Relaxed structures: HfZrO4

Films of HfZrO4 with (010) faces were cut to different thicknesses. Each has the bulk's composition, and bare surfaces. Indices refer to the conventional cell of the ordered crystal (Pc). The in-plane lattice was held at the bulk's, and all atoms relaxed.

HfZrO4 (Pc), relaxed in LDA (Quantum ESPRESSO):
{"group": "Pc", "cell": {"a": 5.014, "b": 4.998, "c": 5.196, "beta": 90.16}, "sites": [["Hf", "2a", 0.2429, 0.2688, 0.9661], ["O", "2a", 0.3785, 0.0699, 0.6349], ["O", "2a", 0.4892, 0.4598, 0.2632], ["O", "2a", 0.8805, 0.0748, 0.8712], ["O", "2a", 0.9922, 0.4595, 0.234], ["Zr", "2a", 0.7427, 0.2671, 0.5306]]}

The (010) surface of HfZrO4 (Pc), 5.0 Å film, relaxed in LDA (Quantum ESPRESSO):
12
Lattice="5.1963 0.0012 0 -0.0155 5.0143 0 0 0 17.308" pbc="T T F"
O 3.441 2.016 6.583
O 4.358 4.54 6.58
Hf 4.829 1.117 7.627
Zr 2.955 3.624 7.559
O 1.203 2.435 8.235
O 1.344 4.955 8.234
O 3.801 2.436 9.073
O 3.942 4.955 9.074
Hf 2.23 1.116 9.681
Zr 0.356 3.624 9.749
O 0.843 2.015 10.725
O 1.76 4.54 10.728

The (010) surface of HfZrO4 (Pc), 10.0 Å film, relaxed in LDA (Quantum ESPRESSO):
24
Lattice="5.1963 0.0012 0 -0.0155 5.0143 0 0 0 22.3025" pbc="T T F"
O 3.446 2.051 6.561
O 4.369 4.569 6.568
Zr 2.923 3.664 7.527
Hf 4.866 1.158 7.605
O 1.27 2.41 8.363
O 1.282 4.933 8.37
O 3.903 0.005 8.992
O 3.859 2.501 8.987
Hf 2.345 1.201 9.798
Zr 0.224 3.709 9.805
O 1.952 4.341 10.739
O 0.638 1.817 10.754
O 3.236 1.818 11.549
O 4.551 4.341 11.563
Hf 4.944 1.202 12.504
Zr 2.822 3.709 12.498
O 1.305 0.005 13.31
O 1.261 2.5 13.316
O 3.868 2.411 13.94
O 3.88 4.934 13.932
Hf 2.268 1.158 14.697
Zr 0.325 3.664 14.775
O 0.848 2.05 15.741
O 1.771 4.569 15.735

The (010) surface of HfZrO4 (Pc), 15.0 Å film, relaxed in LDA (Quantum ESPRESSO):
36
Lattice="5.1963 0.0012 0 -0.0155 5.0143 0 0 0 27.2969" pbc="T T F"
O 3.446 2.068 6.557
O 4.371 4.586 6.564
Zr 2.921 3.681 7.522
Hf 4.87 1.175 7.599
O 1.272 2.427 8.368
O 1.281 4.95 8.376
O 3.901 0.026 8.985
O 3.865 2.521 8.978
Hf 2.358 1.224 9.8
Zr 0.213 3.73 9.808
O 0.664 1.864 10.778
O 1.935 4.387 10.76
O 3.256 1.823 11.533
O 4.539 4.343 11.554
Hf 4.994 1.183 12.498
Zr 2.764 3.69 12.492
O 1.342 2.423 13.432
O 1.215 4.946 13.431
O 3.94 2.424 13.865
O 3.813 4.947 13.866
Hf 2.396 1.182 14.799
Zr 0.166 3.689 14.805
O 1.94 4.342 15.743
O 0.658 1.823 15.764
O 3.262 1.865 16.519
O 4.533 4.387 16.537
Hf 4.956 1.224 17.497
Zr 2.811 3.731 17.489
O 1.302 0.025 18.312
O 1.267 2.521 18.319
O 3.871 2.427 18.929
O 3.879 4.95 18.921
Hf 2.272 1.175 19.698
Zr 0.323 3.681 19.775
O 0.848 2.067 20.74
O 1.773 4.585 20.733
